Relaxed structures: PdAu3Al

One point defect at a time was put into PdAu3Al: Pd-on-Au antisite (next to 4 Al, 8 Au and 1 Pd); Pd-on-Au antisite (next to 1 Al, 7 Au and 4 Pd); Au interstitial. The perfect cell has 30 atoms. Its lattice was held, and the atoms relaxed.

PdAu3Al (C2/m), relaxed in PBEsol:
{"group": "C2/m", "cell": {"a": 11.88, "b": 2.925, "c": 9.3, "beta": 98.23}, "sites": [["Al", "4i", 0.0607, 0.5, 0.6792], ["Au", "4i", 0.1195, 0, 0.4597], ["Au", "4i", 0.1498, 0.5, 0.9571], ["Au", "4i", 0.2456, 0.5, 0.2654], ["Pd", "4i", 0.0428, 0, 0.1598]]}

A neutral Pd-on-Au antisite (next to 4 Al, 8 Au and 1 Pd) in PdAu3Al (C2/m), 30-atom cell, relaxed in r2SCAN:
30
Lattice="-6.0196 -4.4075 0.0205 6.0196 -4.4075 -0.0205 -1.3514 0 9.2692" pbc="T T T"
Au -1.857 -7.35 0.405
Au -1.857 -4.403 0.405
Au -1.848 -1.469 0.376
Pd 0.297 -5.877 1.471
Pd -5.735 -4.411 1.519
Pd 0.285 -2.935 1.499
Au -3.413 -5.877 2.503
Au 2.57 -4.424 2.49
Au -3.45 -2.922 2.511
Al -1.141 -7.329 2.98
Al -1.141 -4.424 2.98
Al -1.197 -1.469 2.951
Pd 0.675 -5.877 4.271
Au -5.234 -4.394 4.281
Au 0.786 -2.952 4.26
Au -2.111 -5.877 5.022
Au 3.862 -4.418 4.982
Au -2.158 -2.928 5.003
Al -0.156 -7.329 6.286
Al -0.156 -4.425 6.286
Al -0.168 -1.469 6.306
Au 2.064 -5.877 6.761
Au -3.939 -4.412 6.797
Au 2.081 -2.934 6.776
Pd 4.393 -4.4 7.739
Pd -1.633 -5.877 7.785
Pd -1.626 -2.946 7.76
Au 0.515 -7.35 8.875
Au 0.515 -4.403 8.875
Au 0.508 -1.469 8.883

A neutral Pd-on-Au antisite (next to 4 Al, 8 Au and 1 Pd) in PdAu3Al (C2/m), 30-atom cell, relaxed in PBEsol:
30
Lattice="-5.9399 -4.3877 0.0095 5.9399 -4.3877 -0.0095 -1.3167 0 9.206" pbc="T T T"
Au -1.839 -7.317 0.419
Au -1.839 -4.383 0.419
Au -1.83 -1.463 0.395
Pd 0.311 -5.85 1.443
Pd -5.637 -4.39 1.477
Pd 0.303 -2.923 1.468
Au -3.361 -5.85 2.458
Au 2.548 -4.406 2.457
Au -3.392 -2.906 2.466
Al -1.1 -7.299 2.976
Al -1.1 -4.402 2.976
Al -1.146 -1.463 2.955
Pd 0.709 -5.85 4.239
Au -5.114 -4.376 4.237
Au 0.826 -2.937 4.228
Au -2.11 -5.85 4.988
Au 3.78 -4.397 4.963
Au -2.16 -2.916 4.973
Al -0.165 -7.298 6.225
Al -0.165 -4.403 6.225
Al -0.182 -1.463 6.24
Au 2.045 -5.85 6.744
Au -3.88 -4.393 6.768
Au 2.06 -2.92 6.758
Pd 4.33 -4.38 7.718
Pd -1.61 -2.932 7.728
Pd -1.616 -5.85 7.751
Au 0.53 -7.316 8.797
Au 0.53 -4.385 8.797
Au 0.523 -1.463 8.803

A neutral Pd-on-Au antisite (next to 1 Al, 7 Au and 4 Pd) in PdAu3Al (C2/m), 30-atom cell, relaxed in r2SCAN:
30
Lattice="-6.0196 -4.4075 0.0205 6.0196 -4.4075 -0.0205 -1.3514 0 9.2692" pbc="T T T"
Au -1.854 -7.376 0.382
Au -1.854 -4.377 0.382
Pd -1.903 -1.469 0.452
Pd 0.273 -5.877 1.496
Pd -5.727 -4.407 1.507
Pd 0.293 -2.939 1.486
Au -3.425 -5.877 2.494
Au 2.587 -4.41 2.461
Au -3.432 -2.936 2.482
Al -1.19 -7.354 2.942
Al -1.19 -4.399 2.942
Al -1.21 -1.469 2.888
Au 0.778 -5.877 4.265
Au -5.248 -4.405 4.276
Au 0.772 -2.94 4.256
Au -2.123 -5.877 5.006
Au 3.902 -4.413 4.988
Au -2.118 -2.932 5.008
Al -0.165 -7.35 6.326
Al -0.165 -4.403 6.326
Al -0.156 -1.469 6.324
Au 2.089 -5.877 6.801
Au -3.939 -4.404 6.795
Au 2.081 -2.942 6.774
Pd -1.638 -5.877 7.773
Pd 4.381 -4.426 7.77
Pd -1.638 -2.919 7.791
Au 0.516 -7.334 8.876
Au 0.516 -4.42 8.876
Au 0.516 -1.469 8.893

A neutral Pd-on-Au antisite (next to 1 Al, 7 Au and 4 Pd) in PdAu3Al (C2/m), 30-atom cell, relaxed in PBEsol:
30
Lattice="-5.9399 -4.3877 0.0095 5.9399 -4.3877 -0.0095 -1.3167 0 9.206" pbc="T T T"
Au -1.836 -7.341 0.401
Au -1.836 -4.36 0.401
Pd -1.875 -1.463 0.452
Pd 0.291 -5.85 1.465
Pd -5.633 -4.388 1.463
Pd 0.307 -2.924 1.454
Au -3.37 -5.85 2.448
Au 2.561 -4.39 2.431
Au -3.379 -2.923 2.441
Al -1.142 -7.319 2.946
Al -1.142 -4.381 2.946
Al -1.167 -1.463 2.889
Au 0.815 -5.85 4.235
Au -5.134 -4.388 4.232
Au 0.806 -2.925 4.223
Au -2.126 -5.85 4.976
Au 3.82 -4.394 4.969
Au -2.12 -2.919 4.978
Al -0.177 -7.316 6.262
Al -0.177 -4.384 6.262
Al -0.168 -1.463 6.258
Au 2.069 -5.85 6.781
Au -3.878 -4.383 6.763
Au 2.062 -2.93 6.754
Pd -1.62 -5.85 7.744
Pd 4.321 -4.405 7.749
Pd -1.619 -2.907 7.759
Au 0.532 -7.301 8.799
Au 0.532 -4.4 8.799
Au 0.535 -1.463 8.809

A neutral Au interstitial in PdAu3Al (C2/m), 30-atom cell, relaxed in r2SCAN (doubtful: the result may have an error that comes from the set-up or the analysis):
{"group": "P-1", "cell": {"a": 7.461, "b": 7.461, "c": 9.367, "alpha": 83.16, "beta": 83.16, "gamma": 72.42}, "sites": [["Al", "2i", 0.0927, 0.2709, 0.1843], ["Al", "2i", 0.2328, 0.3884, 0.8282], ["Al", "2i", 0.4195, 0.9082, 0.2134], ["Au", "1e", 0.5, 0.5, 0], ["Au", "2i", 0.0179, 0.1852, 0.4582], ["Au", "2i", 0.0722, 0.9114, 0.2487], ["Au", "2i", 0.1061, 0.6163, 0.0442], ["Au", "2i", 0.1792, 0.0241, 0.962], ["Au", "2i", 0.267, 0.742, 0.7739], ["Au", "2i", 0.3121, 0.4768, 0.5533], ["Au", "2i", 0.3478, 0.8491, 0.4802], ["Au", "2i", 0.3922, 0.5768, 0.2687], ["Au", "2i", 0.4291, 0.1855, 0.0424], ["Pd", "2i", 0.0369, 0.541, 0.3401], ["Pd", "2i", 0.2953, 0.1234, 0.6677], ["Pd", "2i", 0.3683, 0.2055, 0.3412]]}

A neutral Au interstitial in PdAu3Al (C2/m), 30-atom cell, relaxed in PBEsol (doubtful: the result may have an error that comes from the set-up or the analysis):
{"group": "P-1", "cell": {"a": 7.385, "b": 7.385, "c": 9.3, "alpha": 83.39, "beta": 83.39, "gamma": 72.9}, "sites": [["Al", "2i", 0.0933, 0.2722, 0.1829], ["Al", "2i", 0.2326, 0.386, 0.831], ["Al", "2i", 0.4201, 0.9038, 0.2122], ["Au", "1e", 0.5, 0.5, 0], ["Au", "2i", 0.0168, 0.1848, 0.4562], ["Au", "2i", 0.0705, 0.9107, 0.2499], ["Au", "2i", 0.1074, 0.6189, 0.0457], ["Au", "2i", 0.1795, 0.0236, 0.9623], ["Au", "2i", 0.2697, 0.7418, 0.774], ["Au", "2i", 0.314, 0.4769, 0.5554], ["Au", "2i", 0.3466, 0.8477, 0.4788], ["Au", "2i", 0.39, 0.5728, 0.2692], ["Au", "2i", 0.4318, 0.1835, 0.0465], ["Pd", "2i", 0.0355, 0.5418, 0.343], ["Pd", "2i", 0.2954, 0.1224, 0.6654], ["Pd", "2i", 0.3683, 0.2038, 0.3448]]}
